Computed properties of Zn7Ni (Fm-3m)

This crystal was derived from Ir7Ni (Fm-3m) by replacing Ir by Zn.

Method
VASP relaxed the cell in PBEsol, with PBE PAW potentials (Ni, Zn), a 450 eV cutoff, Gaussian smearing of 0.1 eV. A copy was also relaxed with the machine-learned potential SevenNet-0 and SCAN+rVV10 (VASP).

Computing times, on virtual CPUs of a shared Intel Xeon server
Method | k-points | One run
PBEsol (VASP) | 9×9×9 | 80 s on 1 CPU
r2SCAN (VASP) | 9×9×9 | 2.5 min on 4 CPUs
SCAN+rVV10 (VASP) | 9×9×9 | 3.2 min on 8 CPUs
SevenNet-0 | n/a | under 1 s on 1 CPU
One run is the wall time to compute the 8-atom cell from scratch, at fixed geometry with those k-points, plus any analysis of its bands, orbitals and charges, which differs between methods.

PBEsol: This metal's shear constants change too much with the k-mesh or smearing to give. The properties listed below are for a state with no moment on Ni. SCAN+rVV10 is the meta-GGA SCAN with nonlocal correlation for dispersion forces. The density of states is a broadened average over interpolated bands, and can be 20% or more from the value at the Fermi level itself.

Structure
data_Zn7Ni
_symmetry_space_group_name_H-M 'Fm-3m'
_symmetry_Int_Tables_number 225
_cell_length_a 7.485
_cell_length_b 7.485
_cell_length_c 7.485
_cell_angle_alpha 90
_cell_angle_beta 90
_cell_angle_gamma 90
loop_
_atom_site_label
_atom_site_fract_x
_atom_site_fract_y
_atom_site_fract_z
Ni1 0 0 0
Zn1 0 0 0.5
Zn2 0 0.25 0.25

Stability
At 0 K, PBEsol finds no imaginary vibration at the zone centre.

Properties
Property | PBEsol | SevenNet-0 | SCAN+rVV10
Formation energy (eV/atom) | −0.062 | −0.093 | −0.058
Volume per atom (Å³) | 13.10 | 13.89 | 12.81
Bulk modulus (GPa) | 115 | 100 | n/a
Density of states at E_F (states/eV per atom) | 0.25 | n/a | 0.22
Highest phonon at Γ (cm⁻¹) | 235 | 204 | n/a

It has no band gap in PBEsol, and the states at the Fermi level are mainly Zn p and Ni d.